Relaxed structures: RuIrSi2

Films of RuIrSi2 with (110) faces were cut to different thicknesses. Each has the bulk's composition, and bare surfaces. The in-plane lattice was held at the bulk's, and all atoms relaxed.

The (110) surface of RuIrSi2 (P4/mmm), 6.3 Å film, relaxed in r2SCAN:
12
Lattice="5.7354 0 0 0 4.2269 0 0 0 17.2175" pbc="T T F"
Si 1.429 2.113 6.464
Si 4.307 2.113 6.464
Ru 2.868 0 6.637
Ir 0 0 6.69
Si 1.495 0 8.609
Si 4.24 0 8.609
Ir 0 2.113 8.609
Ru 2.868 2.113 8.609
Ir 0 0 10.528
Ru 2.868 0 10.58
Si 1.429 2.113 10.754
Si 4.307 2.113 10.754

The (110) surface of RuIrSi2 (P4/mmm), 6.3 Å film, relaxed in PBEsol:
12
Lattice="5.7374 0 0 0 4.2183 0 0 0 17.2175" pbc="T T F"
Si 1.437 2.109 6.463
Si 4.301 2.109 6.463
Ru 2.869 0 6.638
Ir 0 0 6.686
Si 1.493 0 8.609
Si 4.245 0 8.609
Ir 0 2.109 8.609
Ru 2.869 2.109 8.609
Ir 0 0 10.531
Ru 2.869 0 10.58
Si 1.437 2.109 10.755
Si 4.301 2.109 10.755

The (110) surface of RuIrSi2 (P4/mmm), 10.5 Å film, relaxed in r2SCAN:
20
Lattice="5.7354 0 0 0 4.2269 0 0 0 21.4351" pbc="T T F"
Si 1.442 2.113 6.432
Si 4.293 2.113 6.432
Ir 0 0 6.72
Ru 2.868 0 6.658
Si 1.496 0 8.588
Si 4.239 0 8.588
Ir 0 2.113 8.73
Ru 2.868 2.113 8.684
Ir 0 0 10.718
Ru 2.868 0 10.718
Si 1.49 2.113 10.718
Si 4.245 2.113 10.718
Ir 0 2.113 12.705
Si 1.496 0 12.847
Si 4.239 0 12.847
Ru 2.868 2.113 12.751
Ir 0 0 14.716
Ru 2.868 0 14.778
Si 1.442 2.113 15.003
Si 4.293 2.113 15.003

The (110) surface of RuIrSi2 (P4/mmm), 10.5 Å film, relaxed in PBEsol:
20
Lattice="5.7374 0 0 0 4.2183 0 0 0 21.4351" pbc="T T F"
Si 1.447 2.109 6.435
Si 4.29 2.109 6.435
Ir 0 0 6.721
Ru 2.869 0 6.663
Si 1.494 0 8.593
Si 4.243 0 8.593
Ir 0 2.109 8.728
Ru 2.869 2.109 8.685
Ir 0 0 10.718
Ru 2.869 0 10.718
Si 1.49 2.109 10.718
Si 4.247 2.109 10.718
Ir 0 2.109 12.707
Ru 2.869 2.109 12.75
Si 1.494 0 12.842
Si 4.243 0 12.842
Ir 0 0 14.714
Ru 2.869 0 14.772
Si 1.447 2.109 15
Si 4.29 2.109 15

The (110) surface of RuIrSi2 (P4/mmm), 14.8 Å film, relaxed in r2SCAN:
28
Lattice="5.7354 0 0 0 4.2269 0 0 0 25.6526" pbc="T T F"
Si 1.451 2.113 6.412
Si 4.284 2.113 6.412
Ir 0 0 6.699
Ru 2.868 0 6.668
Si 1.489 0 8.576
Si 4.246 0 8.576
Ir 0 2.113 8.703
Ru 2.868 2.113 8.725
Ir 0 0 10.694
Si 1.471 2.113 10.722
Si 4.264 2.113 10.722
Ru 2.868 0 10.774
Si 1.459 0 12.826
Si 4.276 0 12.826
Ir 0 2.113 12.826
Ru 2.868 2.113 12.826
Ru 2.868 0 14.879
Si 1.471 2.113 14.93
Si 4.264 2.113 14.93
Ir 0 0 14.958
Ir 0 2.113 16.95
Ru 2.868 2.113 16.927
Si 1.489 0 17.077
Si 4.246 0 17.077
Ir 0 0 18.954
Ru 2.868 0 18.984
Si 1.451 2.113 19.241
Si 4.284 2.113 19.241

The (110) surface of RuIrSi2 (P4/mmm), 14.8 Å film, relaxed in PBEsol:
28
Lattice="5.7374 0 0 0 4.2183 0 0 0 25.6526" pbc="T T F"
Si 1.453 2.109 6.427
Si 4.284 2.109 6.427
Ir 0 0 6.708
Ru 2.869 0 6.674
Si 1.489 0 8.586
Si 4.248 0 8.586
Ir 0 2.109 8.712
Ru 2.869 2.109 8.722
Ir 0 0 10.717
Si 1.475 2.109 10.724
Si 4.262 2.109 10.724
Ru 2.869 0 10.772
Si 1.465 0 12.826
Si 4.272 0 12.826
Ir 0 2.109 12.826
Ru 2.869 2.109 12.826
Ir 0 0 14.935
Ru 2.869 0 14.881
Si 1.475 2.109 14.929
Si 4.262 2.109 14.929
Ir 0 2.109 16.941
Ru 2.869 2.109 16.931
Si 1.489 0 17.067
Si 4.248 0 17.067
Ir 0 0 18.945
Ru 2.869 0 18.979
Si 1.453 2.109 19.226
Si 4.284 2.109 19.226

The (110) surface of RuIrSi2 (P4/mmm), 19.0 Å film, relaxed in r2SCAN:
36
Lattice="5.7354 0 0 0 4.2269 0 0 0 29.8702" pbc="T T F"
Si 1.441 2.113 6.397
Si 4.294 2.113 6.397
Ru 2.868 0 6.646
Ir 0 0 6.682
Si 1.49 0 8.562
Si 4.246 0 8.562
Ir 0 2.113 8.683
Ru 2.868 2.113 8.688
Ir 0 0 10.655
Si 1.489 2.113 10.688
Si 4.247 2.113 10.688
Ru 2.868 0 10.751
Ir 0 2.113 12.644
Si 1.443 0 12.833
Si 4.292 0 12.833
Ru 2.868 2.113 12.823
Ir 0 0 14.935
Ru 2.868 0 14.935
Si 1.428 2.113 14.935
Si 4.308 2.113 14.935
Si 1.443 0 17.037
Si 4.292 0 17.037
Ru 2.868 2.113 17.048
Ir 0 2.113 17.227
Ru 2.868 0 19.119
Ir 0 0 19.215
Si 1.489 2.113 19.182
Si 4.247 2.113 19.182
Ir 0 2.113 21.187
Ru 2.868 2.113 21.182
Si 1.49 0 21.308
Si 4.246 0 21.308
Ir 0 0 23.188
Ru 2.868 0 23.224
Si 1.441 2.113 23.473
Si 4.294 2.113 23.473

The (110) surface of RuIrSi2 (P4/mmm), 19.0 Å film, relaxed in PBEsol:
36
Lattice="5.7374 0 0 0 4.2183 0 0 0 29.8702" pbc="T T F"
Si 1.445 2.109 6.423
Si 4.292 2.109 6.423
Ir 0 0 6.701
Ru 2.869 0 6.664
Si 1.489 0 8.582
Si 4.248 0 8.582
Ir 0 2.109 8.701
Ru 2.869 2.109 8.701
Ir 0 0 10.685
Si 1.486 2.109 10.706
Si 4.251 2.109 10.706
Ru 2.869 0 10.761
Ir 0 2.109 12.687
Si 1.452 0 12.836
Si 4.285 0 12.836
Ru 2.869 2.109 12.826
Ir 0 0 14.935
Ru 2.869 0 14.935
Si 1.439 2.109 14.935
Si 4.298 2.109 14.935
Si 1.452 0 17.034
Si 4.285 0 17.034
Ru 2.869 2.109 17.044
Ir 0 2.109 17.183
Ru 2.869 0 19.109
Ir 0 0 19.185
Si 1.486 2.109 19.165
Si 4.251 2.109 19.165
Ir 0 2.109 21.17
Ru 2.869 2.109 21.169
Si 1.489 0 21.288
Si 4.248 0 21.288
Ir 0 0 23.169
Ru 2.869 0 23.206
Si 1.445 2.109 23.448
Si 4.292 2.109 23.448
